Computed properties of CrRu2ZnHg (Pmmn)

This crystal was modelled from CrRu2Zn2 (I4/mmm) by making a 2 + 2 superlattice of Zn and Ga (100) planes (on the ordered crystal's own axes), then replacing Ga by Hg.

How was it computed?
PBEsol: plane-wave DFT (our DFT code), gave the structure
PET-OMat-S: machine-learned potential, relaxed for itself

Computing times, on virtual CPUs of a shared AMD EPYC server
Method | k-points | One run
PBEsol (our DFT code) | 11×6×2 | 1.9 min on 2 CPUs
r2SCAN (GPAW) | 11×6×2 | not given
PET-OMat-S | n/a | under 1 s on 1 CPU
One run is the wall time to compute the 20-atom cell from scratch, at fixed geometry with those k-points, plus any analysis of its bands, orbitals and charges, which differs between methods.

The cell's proportions changed by 32% as it relaxed. The properties listed below are for a state with no moment on Cr. The density of states is a broadened average over interpolated bands, and can be 20% or more from the value at the Fermi level itself.

Where are the atoms?
The crystal is orthorhombic (Pmmn). Its primitive cell in extended XYZ format, in Å:
20
Lattice="0 2.837 0 0 0 5.5951 18.4122 0 0" pbc="T T T"
Cr 0 0 5.413
Cr 0 0 2.607
Cr 9.206 1.418 1.581
Cr 9.206 1.418 4.387
Hg 14.804 0 5.289
Hg 5.598 1.418 1.705
Hg 3.609 0 5.289
Hg 12.815 1.418 1.705
Zn 15.153 0 2.537
Zn 5.947 1.418 4.456
Zn 3.259 0 2.537
Zn 12.465 1.418 4.456
Ru 10.724 0 0.289
Ru 10.711 0 3.068
Ru 1.518 1.418 1.11
Ru 1.505 1.418 3.926
Ru 7.688 0 0.289
Ru 7.701 0 3.068
Ru 16.894 1.418 1.11
Ru 16.907 1.418 3.926

What is known of its stability?
At 0 K, PBEsol finds no imaginary vibration at the zone centre, though PET-OMat-S finds it unstable, with imaginary vibration at the zone centre (down to 45i cm⁻¹). In PBEsol it is unstable against its elements.

What does the calculation predict?
Method | Formation energy (eV/atom) | Volume per atom (Å³) | Bulk modulus (GPa) | Density of states within 0.4 eV of E_F (states/eV per atom)
PBEsol | 0.139 | 14.61 | 144 | 0.85
PET-OMat-S | 0.160 | 15.49 | n/a | n/a

It has no band gap in PBEsol, and the states at the Fermi level are mainly Ru d and Cr d. The hybrid HSE06 in our DFT code has no result, as its electronic state failed the program's own checks. The hybrid HSE03 in our DFT code has no result, as its electronic state failed the program's own checks.